Relaxed structures from a DFT study of ZnO (P63mc) with Lu on 2.78% of the Zn sites (1.2×10²¹ cm⁻³); periodic array of neutral dopants, at the undoped r2SCAN lattice

They can include metastable forms, forms that only their symmetry keeps from distorting, and reference structures, such as a clean host or a free molecule. Many lattices were held, and may come from another functional.

A doped cell (1 Lu, 36 O and 35 Zn atoms), relaxed in r2SCAN on the undoped crystal's lattice:
72
Lattice="9.7064 0 0 4.8532 8.406 0 0 0 10.4233" pbc="T T T"
Zn 6.439 1.915 0.016
Zn 9.741 1.916 0.017
Zn 4.879 4.615 0.018
Zn 11.298 4.616 0.014
Zn 6.53 7.475 0.014
Zn 9.648 7.475 0.017
O 3.235 1.869 1.958
O 6.482 1.859 1.983
O 9.697 1.859 1.984
O 4.851 4.683 1.985
O 8.089 4.671 1.965
O 11.327 4.684 1.982
O 6.457 7.469 1.981
O 9.718 7.469 1.984
O 12.941 7.471 2.014
Zn 1.626 0.939 2.602
Zn 4.845 0.94 2.602
Zn 3.235 3.728 2.603
Zn 6.477 3.738 2.604
Zn 9.702 3.739 2.603
Zn 8.087 6.534 2.603
Zn 8.089 0.959 2.681
Zn 4.875 6.526 2.68
Zn 11.3 6.525 2.68
O 1.624 0.936 4.572
O 4.849 0.937 4.572
O 8.091 0.919 4.639
O 3.236 3.73 4.573
O 6.475 3.736 4.573
O 9.706 3.738 4.572
O 4.842 6.544 4.638
O 8.089 6.536 4.573
O 11.338 6.545 4.638
Zn 3.236 1.868 5.213
Zn 6.455 1.874 5.201
Zn 9.726 1.876 5.2
Zn 4.853 4.65 5.2
Zn 8.09 4.67 5.2
Zn 11.328 4.651 5.201
Zn 6.487 7.483 5.201
Zn 9.692 7.483 5.2
Zn 12.944 7.471 5.299
O 3.236 1.867 7.191
O 6.453 1.874 7.177
O 9.726 1.876 7.176
O 4.851 4.648 7.176
O 11.328 4.65 7.178
O 8.089 4.669 7.177
O 6.488 7.483 7.177
O 9.692 7.484 7.176
O 12.944 7.471 7.327
Zn 1.623 0.937 7.813
Zn 4.848 0.936 7.814
Zn 8.09 1.002 7.751
Zn 3.236 3.728 7.813
Zn 6.476 3.737 7.8
Zn 9.703 3.738 7.8
Zn 4.914 6.501 7.751
Zn 8.09 6.531 7.799
Zn 11.266 6.504 7.751
O 1.607 0.927 9.797
O 4.864 0.927 9.799
O 8.09 1.04 9.762
O 3.236 3.748 9.798
O 6.481 3.74 9.777
O 9.696 3.74 9.776
O 4.948 6.481 9.762
O 8.091 6.525 9.775
O 11.231 6.484 9.761
Zn 3.235 1.867 10.408
Zn 8.089 4.669 10.417
Lu 12.943 7.47 10.355
